Relaxed structures: WMoSSe3

Sheets with different numbers of (001) layers were taken from layered WMoSSe3, stacked as in the bulk. Indices refer to the conventional cell of the ordered crystal (Pmn21). Each sheet stands free in vacuum, and its atoms and in-plane lattice relaxed.

A sheet of WMoSSe3 (Pmn21), 1 layer, relaxed in PBE+D3(BJ):
6
Lattice="3.2506 0 0 0 5.6293 0 0 0 16.4005" pbc="T T F"
Se 1.625 2.353 6.492
S 0 5.17 6.665
W 1.625 0.465 8.186
Mo 0 3.303 8.188
Se 1.625 2.352 9.868
Se 0 5.167 9.9

A sheet of WMoSSe3 (Pmn21), 2 layers, relaxed in PBE+D3(BJ):
12
Lattice="3.248 0 0 0 5.6247 0 0 0 22.7149" pbc="T T F"
Se 1.624 2.353 6.485
S 0 5.165 6.655
W 1.624 0.464 8.177
Mo 0 3.301 8.182
Se 1.624 2.347 9.859
Se 0 5.168 9.893
Se 0 3.271 12.82
S 1.624 0.46 12.983
Mo 1.624 2.324 14.512
W 0 5.161 14.507
Se 1.624 0.46 16.222
Se 0 3.275 16.191

A sheet of WMoSSe3 (Pmn21), 3 layers, relaxed in PBE+D3(BJ):
18
Lattice="3.2473 0 0 0 5.6233 0 0 0 29.0293" pbc="T T F"
Se 1.624 2.352 6.475
S 0 5.164 6.645
W 1.624 0.464 8.167
Mo 0 3.301 8.172
Se 1.624 2.346 9.849
Se 0 5.167 9.884
Se 0 3.269 12.813
S 1.624 0.461 12.975
Mo 1.624 2.322 14.506
W 0 5.161 14.497
Se 1.624 0.456 16.214
Se 0 3.278 16.18
Se 1.624 2.352 19.143
S 0 5.163 19.307
W 1.624 0.463 20.831
Mo 0 3.3 20.836
Se 1.624 2.349 22.515
Se 0 5.162 22.546

A sheet of WMoSSe3 (Pmn21), 4 layers, relaxed in PBE+D3(BJ):
24
Lattice="3.2467 0 0 0 5.6224 0 0 0 35.3437" pbc="T T F"
Se 1.623 2.352 6.462
S 0 5.163 6.632
W 1.623 0.464 8.154
Mo 0 3.3 8.159
Se 1.623 2.346 9.836
Se 0 5.166 9.871
Se 0 3.269 12.803
S 1.623 0.461 12.964
Mo 1.623 2.322 14.496
W 0 5.16 14.487
Se 1.623 0.456 16.204
Se 0 3.278 16.171
Se 1.623 2.353 19.138
S 0 5.161 19.299
W 1.623 0.462 20.822
Mo 0 3.3 20.831
Se 1.623 2.344 22.506
Se 0 5.166 22.539
Se 0 3.27 25.471
S 1.623 0.46 25.635
Mo 1.623 2.323 27.164
W 0 5.159 27.158
Se 0 3.274 28.843
Se 1.623 0.461 28.874
